Relaxed structures: Ga7AsSb6

In Ga7AsSb6, one Sb atom in 12 (site 3 of 3) was replaced by S, Sn or Te. All runs used one cell of 28 atoms, in which the atoms and the lattice relaxed.

Ga7AsSb6 (Imm2), relaxed in HSE06:
{"group": "Imm2", "cell": {"a": 4.296, "b": 30.08, "c": 6.07}, "sites": [["As", "2b", 0, 0.5, 0.2484], ["Ga", "2a", 0, 0, 0.9742], ["Ga", "4d", 0, 0.142, 0.0044], ["Ga", "4d", 0, 0.2871, 0.0038], ["Ga", "4d", 0, 0.4336, 0.0053], ["Sb", "4d", 0, 0.0689, 0.2487], ["Sb", "4d", 0, 0.2144, 0.2513], ["Sb", "4d", 0, 0.3599, 0.2504]]}

S substituting for Sb (site 3 of 3) in Ga7AsSb6 (Imm2), 1 in 12, relaxed in r2SCAN:
28
Lattice="4.2977 0.0003 -6.0307 4.284 -0.0004 6.021 -2.1486 -14.951 3.0162" pbc="T T T"
Sb 4.291 -2.031 -4.508
Ga 2.152 -10.573 -2.973
Ga 2.151 -6.518 -2.973
Ga 2.147 -2.031 -2.953
Sb 2.143 -12.805 -1.492
S 2.145 -8.556 -1.537
Sb 2.142 -4.287 -1.476
As 2.143 -0.014 -1.497
Ga 4.294 -0.01 -0.166
Ga 0.082 -8.584 -0.084
Ga 4.211 -8.586 -0.097
Ga 4.306 -12.95 0.045
Ga 4.308 -4.262 0.046
Ga -0.012 -12.974 0.056
Ga -0.015 -4.235 0.06
As 4.291 -14.929 1.511
Sb 0.012 -10.713 1.497
Sb 4.273 -10.703 1.494
Sb 0.011 -6.46 1.504
Sb 4.273 -6.473 1.499
Sb 4.29 -2.071 1.511
Ga 2.144 -10.715 3.037
Ga 2.144 -6.351 3.031
Ga 2.146 -1.966 3.054
Sb 2.141 -12.898 4.517
Sb 2.141 -8.536 4.498
Sb 2.141 -4.18 4.531
Ga 2.136 -14.902 8.891

S substituting for Sb (site 3 of 3) in Ga7AsSb6 (Imm2), 1 in 12, relaxed in PBEsol:
28
Lattice="4.2839 0 -6.0083 4.2709 -0.0001 5.9991 -2.1416 -14.8942 3.0043" pbc="T T T"
Sb 4.276 -2.018 -4.491
Ga 2.145 -10.522 -2.964
Ga 2.144 -6.505 -2.961
Ga 2.14 -2.032 -2.941
Sb 2.136 -12.749 -1.488
S 2.137 -8.523 -1.526
Sb 2.135 -4.28 -1.471
As 2.137 -0.02 -1.488
Ga 4.281 -0.012 -0.169
Ga 0.087 -8.553 -0.085
Ga 4.191 -8.555 -0.1
Ga 4.293 -12.901 0.041
Ga 4.296 -4.248 0.045
Ga -0.012 -12.93 0.054
Ga -0.016 -4.216 0.061
As 4.278 -14.87 1.509
Sb 0.013 -10.677 1.49
Sb 4.26 -10.665 1.487
Sb 4.26 -6.451 1.494
Sb 0.011 -6.435 1.498
Sb 4.278 -2.064 1.506
Ga 2.138 -10.675 3.027
Ga 2.138 -6.32 3.021
Ga 2.14 -1.953 3.04
Sb 2.135 -12.853 4.5
Sb 2.135 -8.5 4.481
Sb 2.135 -4.157 4.514
Ga 2.13 -14.838 8.856

S substituting for Sb (site 3 of 3) in Ga7AsSb6 (Imm2), 1 in 12, relaxed in HSE06:
28
Lattice="4.2995 0.0018 -6.0415 4.2864 -0.0014 6.0322 -2.1503 -14.9766 3.0246" pbc="T T T"
Sb 4.29 -2.034 -4.518
Ga 2.154 -10.589 -2.969
Ga 2.154 -6.526 -2.975
Ga 2.149 -2.034 -2.954
Sb 2.141 -12.824 -1.487
S 2.148 -8.565 -1.54
Sb 2.142 -4.29 -1.48
As 2.143 -0.016 -1.497
Ga 4.295 -0.008 -0.159
Ga 0.081 -8.601 -0.087
Ga 4.216 -8.602 -0.098
Ga 4.306 -12.969 0.05
Ga 4.309 -4.27 0.048
Ga -0.014 -12.992 0.065
Ga -0.016 -4.244 0.062
As 4.293 -14.958 1.518
Sb 0.008 -10.73 1.5
Sb 4.279 -10.721 1.498
Sb 0.009 -6.476 1.501
Sb 4.279 -6.487 1.5
Sb 4.294 -2.073 1.514
Ga 2.143 -10.731 3.041
Ga 2.144 -6.366 3.033
Ga 2.146 -1.974 3.06
Sb 2.142 -12.914 4.527
Sb 2.142 -8.55 4.505
Sb 2.142 -4.192 4.535
Ga 2.135 -14.928 8.92

Sn substituting for Sb (site 3 of 3) in Ga7AsSb6 (Imm2), 1 in 12, relaxed in r2SCAN:
28
Lattice="4.3053 -0.0001 -6.0559 4.2751 0 6.0345 -2.1524 -15.0544 3.0279" pbc="T T T"
Sb 4.297 -2.086 -4.561
Ga 2.164 -10.754 -2.953
Ga 2.163 -6.425 -2.956
Ga 2.158 -1.978 -2.992
Sb 2.143 -12.991 -1.542
Sn 2.136 -8.59 -1.509
Sb 2.143 -4.198 -1.534
As 6.437 -0.003 -1.543
Ga 4.287 -13.053 0.023
Ga 0.01 -13.042 0.031
Ga 4.273 -8.65 -0.004
Ga 0.033 -8.649 0.015
Ga 0.011 -4.289 0.028
Ga 4.288 -4.283 0.022
As -0.005 -15.041 1.496
Sb -0.028 -10.835 1.514
Sb 4.3 -10.835 1.501
Sb -0.03 -6.463 1.518
Sb 4.299 -6.466 1.506
Sb 4.283 -2.074 1.486
Ga 2.14 -15.046 2.859
Ga 2.139 -10.767 3.032
Ga 2.138 -6.43 3.028
Ga 2.138 -2.006 3.055
Sb 2.13 -12.968 4.517
Sb 2.13 -4.232 4.524
Sb 2.134 -8.601 4.553
Ga 4.281 -0.011 5.873

Sn substituting for Sb (site 3 of 3) in Ga7AsSb6 (Imm2), 1 in 12, relaxed in PBEsol:
28
Lattice="4.289 0.0001 -6.0327 4.2616 -0.0002 6.0132 -2.1443 -14.9999 3.0166" pbc="T T T"
Sb 4.282 -2.08 -4.544
Ga 2.149 -1.966 -2.983
Ga 2.153 -10.714 -2.939
Ga 2.152 -6.396 -2.945
Sb 2.137 -12.946 -1.536
Sn 2.13 -8.554 -1.503
Sb 2.137 -4.176 -1.529
As 6.414 -0.004 -1.532
Ga 0.01 -12.995 0.03
Ga 4.271 -13.007 0.023
Ga 0.034 -8.621 0.017
Ga 4.254 -8.623 -0.001
Ga 0.011 -4.277 0.027
Ga 4.272 -4.269 0.022
As -0.004 -14.984 1.495
Sb -0.029 -10.798 1.51
Sb 4.289 -10.8 1.497
Sb -0.03 -6.443 1.513
Sb 4.288 -6.445 1.501
Sb 4.269 -2.066 1.481
Ga 2.134 -14.99 2.848
Ga 2.133 -10.725 3.021
Ga 2.132 -6.406 3.016
Ga 2.131 -1.998 3.043
Sb 2.124 -12.92 4.502
Sb 2.128 -8.567 4.54
Sb 2.124 -4.216 4.507
Ga 4.266 -0.013 5.849

Sn substituting for Sb (site 3 of 3) in Ga7AsSb6 (Imm2), 1 in 12, relaxed in HSE06:
28
Lattice="4.2758 0.0002 -6.078 4.2738 -0.0001 6.0764 -2.1381 -15.1097 3.0393" pbc="T T T"
Sb 4.275 -2.095 -4.578
Ga 2.137 -10.804 -2.956
Ga 2.137 -6.436 -2.961
Ga 2.139 -1.985 -3.003
Sb 2.137 -13.047 -1.547
Sn 2.132 -8.62 -1.533
Sb 2.137 -4.204 -1.538
As 6.413 -0.006 -1.541
Ga 0.008 -13.095 0.031
Ga 4.268 -13.107 0.03
Ga 0.023 -8.68 0.05
Ga 4.251 -8.681 0.041
Ga 0.007 -4.298 0.027
Ga 4.268 -4.289 0.026
As 0 -15.097 1.502
Sb -0.021 -10.883 1.519
Sb 4.294 -10.888 1.513
Sb -0.021 -6.476 1.523
Sb 4.294 -6.474 1.517
Sb 4.276 -2.081 1.499
Ga 2.137 -15.105 2.881
Ga 2.139 -10.818 3.059
Ga 2.139 -6.44 3.054
Ga 2.137 -2.015 3.073
Sb 2.137 -13.022 4.542
Sb 2.138 -8.631 4.563
Sb 2.137 -4.241 4.55
Ga 4.274 -0.016 5.918

Te substituting for Sb (site 3 of 3) in Ga7AsSb6 (Imm2), 1 in 12, relaxed in r2SCAN:
28
Lattice="4.3075 -0.0002 -6.0767 4.3256 0.0001 6.0895 -2.1535 -15.1076 3.0379" pbc="T T T"
Sb 4.312 -2.065 -4.557
Ga 2.151 -1.992 -3.013
Sb 2.158 -13.063 -1.509
Te 2.156 -8.639 -1.516
Sb 2.157 -4.212 -1.492
As 2.157 -0.002 -1.524
As 6.473 -0.002 -1.519
Ga 4.315 -0.012 -0.184
Ga -0.011 -13.13 0.028
Ga 4.325 -13.129 0.032
Ga -0.011 -4.257 0.032
Ga 4.324 -4.26 0.035
Ga 4.389 -8.676 0.082
Sb 0.028 -10.891 1.522
Sb 4.298 -10.892 1.527
Sb 0.028 -6.457 1.528
Sb 4.298 -6.46 1.532
Sb 4.321 -2.068 1.522
Ga 6.478 -10.914 3.033
Ga 6.477 -6.348 3.027
Ga 2.162 -10.853 3.095
Ga 2.162 -6.401 3.091
Ga 2.163 -1.989 3.068
Sb 2.169 -8.632 4.539
Sb 2.168 -13.057 4.556
Sb 2.168 -4.209 4.575
Ga 4.322 -0.01 5.901
Ga 4.247 -8.674 6.17

Te substituting for Sb (site 3 of 3) in Ga7AsSb6 (Imm2), 1 in 12, relaxed in PBEsol:
28
Lattice="4.294 -0.0003 -6.0555 4.3119 0.0002 6.0682 -2.1468 -15.0465 3.0271" pbc="T T T"
Sb 4.299 -2.054 -4.539
Ga 2.145 -1.987 -3.002
Sb 2.151 -13.007 -1.503
Te 2.15 -8.603 -1.511
Sb 2.15 -4.197 -1.486
As 2.149 -0.005 -1.513
As 6.452 0 -1.507
Ga 4.3 -0.014 -0.183
Ga -0.011 -13.079 0.027
Ga 4.312 -13.076 0.032
Ga -0.012 -4.239 0.032
Ga 4.311 -4.245 0.035
Ga 4.373 -8.643 0.077
Sb 0.03 -10.851 1.514
Sb 4.283 -10.85 1.521
Sb 0.029 -6.432 1.521
Sb 4.283 -6.436 1.526
Sb 4.308 -2.06 1.519
Ga 6.458 -10.863 3.022
Ga 6.457 -6.327 3.015
Ga 2.155 -10.81 3.084
Ga 2.155 -6.37 3.079
Ga 2.156 -1.977 3.057
Sb 2.161 -13.007 4.542
Sb 2.162 -8.594 4.518
Sb 2.161 -4.186 4.559
Ga 4.308 -0.007 5.881
Ga 4.237 -8.641 6.143

Te substituting for Sb (site 3 of 3) in Ga7AsSb6 (Imm2), 1 in 12, relaxed in HSE06:
28
Lattice="4.3146 0.0005 -6.0819 4.3351 -0.0005 6.0964 -2.1573 -15.1253 3.0421" pbc="T T T"
Sb 4.319 -2.062 -4.565
Ga 2.155 -1.994 -3.015
Sb 2.161 -13.076 -1.51
Te 2.161 -8.643 -1.515
Sb 2.161 -4.216 -1.494
As 2.161 -0.004 -1.524
As 6.485 -0.002 -1.518
Ga 4.323 -0.011 -0.188
Ga -0.011 -13.145 0.031
Ga 4.332 -13.144 0.034
Ga -0.011 -4.262 0.036
Ga 4.332 -4.266 0.039
Ga 4.397 -8.688 0.084
Sb 0.028 -10.905 1.525
Sb 4.308 -10.905 1.532
Sb 0.028 -6.47 1.528
Sb 4.307 -6.472 1.535
Sb 4.33 -2.068 1.523
Ga 6.491 -10.925 3.043
Ga 6.49 -6.355 3.033
Ga 2.166 -10.865 3.101
Ga 2.165 -6.41 3.096
Ga 2.166 -1.992 3.071
Sb 2.174 -8.64 4.546
Sb 2.173 -13.073 4.561
Sb 2.174 -4.215 4.579
Ga 4.332 -0.008 5.902
Ga 4.258 -8.687 6.177
